Relaxed structures: HfTaSi4

Films of HfTaSi4 with (100) faces were cut to different thicknesses. Each has the bulk's composition, and bare surfaces. Indices refer to the conventional cell of the ordered crystal (Pmma). The in-plane lattice was held at the bulk's, and all atoms relaxed.

The (100) surface of HfTaSi4 (Pmma), 3.6 Å film, relaxed in LDA (GPAW):
12
Lattice="3.5697 0 0 0 14.0281 0 0 0 14.803" pbc="T T F"
Si 1.785 0.536 6.323
Si 0 7.529 6.328
Si 0 3.484 6.617
Si 1.785 10.718 6.617
Hf 1.785 5.561 6.702
Ta 0 12.683 6.797
Ta 0 1.345 8.006
Hf 1.785 8.467 8.101
Si 1.785 3.31 8.186
Si 0 10.544 8.186
Si 0 6.499 8.475
Si 1.785 13.492 8.48

The (100) surface of HfTaSi4 (Pmma), 5.4 Å film, relaxed in LDA (GPAW):
18
Lattice="3.5697 0 0 0 14.0281 0 0 0 16.6059" pbc="T T F"
Si 1.785 0.722 6.379
Si 0 7.578 6.377
Si 0 3.41 6.537
Hf 1.785 5.507 6.534
Si 1.785 10.739 6.553
Ta 0 12.683 6.697
Ta 0 1.414 8.303
Si 1.785 3.432 8.303
Si 0 6.251 8.303
Hf 1.785 8.484 8.303
Si 0 10.625 8.303
Si 1.785 13.365 8.303
Ta 0 12.683 9.909
Si 0 3.41 10.069
Hf 1.785 5.507 10.072
Si 1.785 10.739 10.053
Si 1.785 0.722 10.227
Si 0 7.578 10.229

The (100) surface of HfTaSi4 (Pmma), 7.2 Å film, relaxed in LDA (GPAW):
24
Lattice="3.5697 0 0 0 14.0281 0 0 0 18.4089" pbc="T T F"
Si 0 7.43 6.348
Si 1.785 0.755 6.414
Si 1.785 10.752 6.49
Si 0 3.325 6.589
Hf 1.785 5.433 6.617
Ta 0 12.711 6.696
Hf 1.785 8.488 8.144
Si 0 10.607 8.178
Si 1.785 13.276 8.307
Ta 0 1.399 8.379
Si 1.785 3.407 8.353
Si 0 6.19 8.368
Si 0 7.838 10.04
Ta 0 12.629 10.03
Si 1.785 0.752 10.102
Si 1.785 10.621 10.055
Si 0 3.421 10.231
Hf 1.785 5.54 10.265
Ta 0 1.317 11.713
Hf 1.785 8.595 11.791
Si 0 10.703 11.819
Si 1.785 3.276 11.918
Si 1.785 13.273 11.995
Si 0 6.598 12.061
